Relaxed structures: Ca2ZnO3

Films of Ca2ZnO3 were cut with (100) or (110) faces. Each has the bulk's composition, and bare surfaces. Indices refer to the conventional cell of the ordered crystal (Cmc21). The in-plane lattice was held at the bulk's, and all atoms relaxed.

Ca2ZnO3 (Cmc21), relaxed in HSE06:
{"group": "Cmc2_1", "cell": {"a": 11.258, "b": 6.488, "c": 4.85}, "sites": [["Ca", "8b", 0.1603, 0.1766, 0.9996], ["O", "4a", 0, 0.3668, 0.9478], ["O", "8b", 0.1539, 0.1768, 0.489], ["Zn", "4a", 0, 0.3391, 0.5308]]}

Ca2ZnO3 (Cmc21), relaxed in r2SCAN+D3(BJ):
{"group": "Cmc2_1", "cell": {"a": 11.202, "b": 6.467, "c": 4.801}, "sites": [["Ca", "8b", 0.1602, 0.1769, 0.9989], ["O", "4a", 0, 0.3682, 0.9501], ["O", "8b", 0.1537, 0.1765, 0.49], ["Zn", "4a", 0, 0.338, 0.5279]]}

The (100) surface of Ca2ZnO3 (Cmc21), 11.2 Å film, relaxed in HSE06:
24
Lattice="6.4919 0 0 0 4.843 0 0 0 22.1826" pbc="T T F"
Ca 2.105 0.005 6.502
Ca 4.387 2.427 6.502
O 2.161 2.357 6.584
O 4.331 4.779 6.584
Zn 5.431 0.14 8.257
O 5.626 2.178 8.259
Zn 1.061 2.561 8.257
O 0.865 4.6 8.259
O 2.093 2.373 10.014
O 4.399 4.795 10.014
Ca 4.392 2.419 10.078
Ca 2.1 4.84 10.078
Ca 1.146 2.419 12.104
Ca 5.346 4.84 12.104
O 5.339 2.373 12.169
O 1.153 4.795 12.169
Zn 2.185 0.14 13.926
O 2.381 2.178 13.923
Zn 4.307 2.561 13.926
O 4.111 4.6 13.923
O 5.407 2.357 15.599
O 1.085 4.779 15.599
Ca 5.351 0.005 15.68
Ca 1.141 2.427 15.68

The (100) surface of Ca2ZnO3 (Cmc21), 11.2 Å film, relaxed in PBEsol:
24
Lattice="6.4562 0 0 0 4.8034 0 0 0 22.1826" pbc="T T F"
Ca 2.083 0.002 6.523
Ca 4.373 2.404 6.523
O 2.159 2.34 6.608
O 4.297 4.742 6.608
Zn 5.385 0.127 8.274
O 5.605 2.167 8.274
Zn 1.071 2.529 8.274
O 0.851 4.569 8.274
O 2.088 2.358 10.025
O 4.368 4.76 10.025
Ca 4.373 2.4 10.08
Ca 2.083 4.802 10.08
Ca 1.145 2.4 12.102
Ca 5.311 4.802 12.102
O 5.316 2.358 12.157
O 1.14 4.76 12.157
Zn 2.157 0.127 13.909
O 2.377 2.167 13.909
Zn 4.299 2.529 13.909
O 4.079 4.569 13.909
O 5.387 2.34 15.575
O 1.069 4.742 15.575
Ca 5.311 0.002 15.66
Ca 1.145 2.404 15.66

The (100) surface of Ca2ZnO3 (Cmc21), 11.2 Å film, relaxed in r2SCAN:
24
Lattice="6.4874 0 0 0 4.826 0 0 0 22.1826" pbc="T T F"
Ca 2.094 0.001 6.501
Ca 4.394 2.414 6.501
O 2.162 2.353 6.594
O 4.326 4.766 6.594
Zn 5.422 0.132 8.263
O 5.632 2.173 8.262
Zn 1.065 2.545 8.263
O 0.855 4.586 8.262
O 2.091 2.369 10.014
O 4.396 4.782 10.014
Ca 4.391 2.411 10.077
Ca 2.096 4.824 10.077
Ca 1.147 2.411 12.106
Ca 5.34 4.824 12.106
O 5.335 2.369 12.169
O 1.153 4.782 12.169
Zn 2.178 0.132 13.92
O 2.388 2.173 13.92
Zn 4.309 2.545 13.92
O 4.099 4.586 13.92
O 5.406 2.353 15.588
O 1.082 4.766 15.588
Ca 5.337 0.001 15.681
Ca 1.15 2.414 15.681

The (100) surface of Ca2ZnO3 (Cmc21), 11.2 Å film, relaxed in r2SCAN+D3(BJ):
24
Lattice="6.4636 0 0 0 4.8089 0 0 0 22.1826" pbc="T T F"
Ca 4.382 2.403 6.503
Ca 2.081 4.807 6.503
O 2.15 2.347 6.595
O 4.313 4.751 6.595
Zn 5.399 0.129 8.269
O 5.609 2.17 8.268
Zn 1.064 2.533 8.269
O 0.854 4.574 8.268
O 2.083 2.361 10.016
O 4.38 4.766 10.016
Ca 4.375 2.401 10.08
Ca 2.088 4.806 10.08
Ca 1.144 2.401 12.103
Ca 5.32 4.806 12.103
O 5.315 2.361 12.166
O 1.149 4.766 12.166
Zn 2.167 0.129 13.913
O 2.377 2.17 13.914
Zn 4.296 2.533 13.913
O 4.086 4.574 13.914
O 5.382 2.347 15.587
O 1.082 4.751 15.587
Ca 1.15 2.403 15.68
Ca 5.313 4.807 15.68

The (110) surface of Ca2ZnO3 (Cmc21), 11.2 Å film, relaxed in HSE06:
24
Lattice="4.843 0 0 0 6.4979 0 0 0 23.9902" pbc="T T F"
Ca 2.463 5.012 6.224
O 4.698 5.19 6.257
Zn 0.103 5.354 8.167
O 2.166 5.188 8.273
Ca 2.424 0.608 9.406
O 4.814 0.56 9.432
O 4.572 4.077 9.607
Zn 2.598 4.116 9.852
Ca 0.007 2.341 10.873
O 2.366 2.45 10.919
Ca 0.017 5.6 11.221
O 2.403 5.65 11.241
O 4.824 0.86 12.749
Ca 2.439 0.91 12.769
O 4.787 4.061 13.072
Ca 2.428 4.17 13.117
Zn 0.177 2.394 14.138
O 2.151 2.433 14.383
Ca 0.002 5.902 14.585
O 2.392 5.951 14.559
O 4.587 1.322 15.717
Zn 2.525 1.156 15.823
O 2.277 1.32 17.734
Ca 0.042 1.498 17.767

The (110) surface of Ca2ZnO3 (Cmc21), 11.2 Å film, relaxed in PBEsol:
24
Lattice="4.8034 0 0 0 6.4623 0 0 0 23.9902" pbc="T T F"
Ca 2.433 5.012 6.266
O 4.659 5.209 6.286
Zn 0.088 5.356 8.185
O 2.147 5.171 8.306
Ca 2.408 0.626 9.42
O 4.779 0.584 9.455
O 4.541 4.052 9.6
Zn 2.569 4.097 9.874
Ca 0.009 2.347 10.904
O 2.353 2.449 10.961
Ca 0.022 5.575 11.214
O 2.39 5.64 11.242
O 4.791 0.835 12.748
Ca 2.424 0.899 12.776
O 4.754 4.025 13.029
Ca 2.41 4.128 13.086
Zn 0.168 2.378 14.116
O 2.139 2.423 14.391
O 2.377 5.89 14.536
Ca 0.006 5.849 14.571
O 4.549 1.304 15.684
Zn 2.49 1.119 15.805
O 2.257 1.266 17.704
Ca 0.031 1.463 17.725

The (110) surface of Ca2ZnO3 (Cmc21), 11.2 Å film, relaxed in r2SCAN:
24
Lattice="4.826 0 0 0 6.493 0 0 0 23.9902" pbc="T T F"
Ca 2.438 5.043 6.232
O 4.69 5.234 6.266
Zn 0.093 5.372 8.173
O 2.158 5.194 8.288
Ca 2.417 0.633 9.405
O 4.801 0.578 9.445
O 4.558 4.079 9.592
Zn 2.582 4.12 9.856
Ca 0.007 2.361 10.899
O 2.365 2.47 10.95
Ca 0.021 5.604 11.214
O 2.4 5.657 11.239
O 4.813 0.848 12.751
Ca 2.434 0.901 12.776
O 4.778 4.036 13.04
Ca 2.42 4.145 13.091
Zn 0.169 2.386 14.134
O 2.145 2.427 14.398
O 2.388 5.928 14.545
Ca 0.004 5.872 14.585
O 4.571 1.311 15.702
Zn 2.506 1.133 15.817
O 2.277 1.271 17.724
Ca 0.025 1.462 17.758

The (110) surface of Ca2ZnO3 (Cmc21), 11.2 Å film, relaxed in r2SCAN+D3(BJ):
24
Lattice="4.8089 0 0 0 6.4674 0 0 0 23.9902" pbc="T T F"
Ca 2.421 5.034 6.236
O 4.68 5.221 6.272
Zn 0.09 5.36 8.178
O 2.154 5.184 8.293
Ca 2.407 0.648 9.406
O 4.784 0.588 9.444
O 4.545 4.059 9.591
Zn 2.571 4.106 9.857
Ca 0.006 2.355 10.913
O 2.357 2.465 10.963
Ca 0.02 5.584 11.212
O 2.392 5.64 11.235
O 4.796 0.84 12.755
Ca 2.424 0.895 12.778
O 4.762 4.015 13.028
Ca 2.41 4.125 13.077
Zn 0.166 2.374 14.133
O 2.141 2.421 14.399
O 2.38 5.892 14.546
Ca 0.003 5.832 14.584
O 4.559 1.296 15.697
Zn 2.495 1.12 15.812
O 2.276 1.259 17.718
Ca 0.017 1.446 17.754
